Relaxed structures: BiSb

One point defect at a time was put into BiSb: Bi vacancy; Sb-on-Bi antisite. The perfect cell has 32 atoms. Its lattice was held, and the atoms relaxed.

A neutral Bi vacancy in BiSb (R3m), 32-atom cell, relaxed in PBEsol (VASP):
{"group": "R3m", "cell": {"a": 17.746, "c": 11.325}, "sites": [["Bi", "9b", 0.0832, 0.1664, 0.3957], ["Bi", "9b", 0.1674, 0.0837, 0.0694], ["Bi", "9b", 0.1675, 0.335, 0.0757], ["Bi", "18c", 0.0894, 0.4209, 0.3981], ["Sb", "3a", 0, 0, 0.256], ["Sb", "9b", 0.0016, 0.5008, 0.2632], ["Sb", "9b", 0.0862, 0.1725, 0.9347], ["Sb", "9b", 0.1211, 0.0605, 0.6158], ["Sb", "18c", 0.0805, 0.4099, 0.9259]]}

A neutral Sb-on-Bi antisite in BiSb (R3m), 32-atom cell, relaxed in PBEsol (VASP):
{"group": "R3m", "cell": {"a": 17.746, "c": 11.325}, "sites": [["Bi", "9b", 0.001, 0.5005, 0.7352], ["Bi", "9b", 0.0835, 0.167, 0.4014], ["Bi", "9b", 0.1664, 0.0832, 0.0681], ["Bi", "18c", 0.0004, 0.2497, 0.7353], ["Sb", "3a", 0, 0, 0.2644], ["Sb", "3a", 0, 0, 0.7352], ["Sb", "9b", 0, 0.5, 0.2642], ["Sb", "9b", 0.0831, 0.1662, 0.93], ["Sb", "9b", 0.1624, 0.0812, 0.6008], ["Sb", "18c", 0.0829, 0.416, 0.9316]]}
